Relaxed structures from a DFT study of Fe on Ta's site in Ta3N5 (Cmcm)

They can include metastable forms and reference structures, such as a clean host or a free molecule. Learned potentials proposed many of the starting structures, and made any amorphous part.

A periodic cell (FeN50Ta29, charge +2, net moment 5 μB), relaxed in DD-RSH-CAM:
80
Lattice="0 -10.2616 0 0 0 10.2984 -9.6807 -5.1308 0" pbc="T T T"
Ta -3.87 -11.627 0.631
N -0.005 -7.246 0.649
Ta -9.677 -6.721 0.556
Ta -5.804 -6.497 0.627
N -5.8 -12.243 0.741
Ta -7.73 -11.674 0.653
N -3.885 -7.123 0.738
Ta -1.947 -6.545 0.657
N -7.738 -7.104 0.803
N -1.948 -1.981 0.796
N -7.76 -9.8 1.204
N -3.871 -9.774 1.222
N -1.924 -4.67 1.204
N -5.817 -4.643 1.218
N -9.626 -15.183 1.958
N -7.708 -12.588 2.572
Ta -7.73 -8.288 2.573
Ta -3.878 -8.237 2.576
Fe -0.006 -8.065 2.575
N -5.794 -7.557 2.573
N -1.985 -7.451 2.574
Ta -1.968 -3.157 2.571
Ta -5.826 -3.103 2.574
N -0.004 -2.562 2.584
N -3.892 -2.435 2.572
N -9.587 -15.192 3.176
N -7.75 -9.801 3.944
N -3.865 -9.776 3.93
N -1.926 -4.669 3.945
N -5.816 -4.643 3.932
N -7.731 -7.112 4.349
N -5.803 -12.244 4.404
N -3.885 -7.122 4.409
N -1.951 -1.979 4.351
Ta -7.731 -11.674 4.502
Ta -3.871 -11.631 4.517
N -0.006 -7.253 4.493
Ta -5.806 -6.496 4.523
Ta -1.951 -6.541 4.496
Ta -9.678 -6.731 4.563
Ta -7.723 -8.921 5.761
Ta -3.904 -8.886 5.752
Ta -5.781 -3.758 5.753
Ta -1.967 -3.788 5.761
N -5.835 -8.283 5.932
N -9.679 -8.241 5.89
N -3.846 -3.155 5.926
N -7.706 -13.415 5.957
Ta -0.003 -8.685 5.968
N -1.971 -8.285 5.958
N -0.002 -0.391 6.177
N -7.715 -10.735 6.368
N -3.863 -10.734 6.354
N -5.813 -5.604 6.359
N -1.988 -5.605 6.368
N -5.737 -12.897 7.723
Ta -7.566 -12.21 7.728
Ta -3.797 -12.221 7.722
N -3.937 -7.779 7.727
N -7.815 -7.747 7.723
N -0.001 -7.743 7.719
Ta -5.862 -7.097 7.723
Ta -2.101 -7.075 7.728
Ta -9.671 -6.969 7.705
N -1.863 -2.618 7.722
N -7.696 -10.733 9.075
N -3.858 -10.736 9.089
N -5.808 -5.604 9.089
N -1.989 -5.604 9.078
N -0.001 -0.384 9.255
N -7.707 -13.416 9.49
Ta -0.006 -8.679 9.467
N -5.838 -8.281 9.521
N -1.973 -8.289 9.491
N -3.847 -3.153 9.522
N 0 -3.112 9.555
Ta -7.726 -8.921 9.683
Ta -3.908 -8.889 9.695
Ta -5.782 -3.759 9.693
Ta -1.968 -3.786 9.685
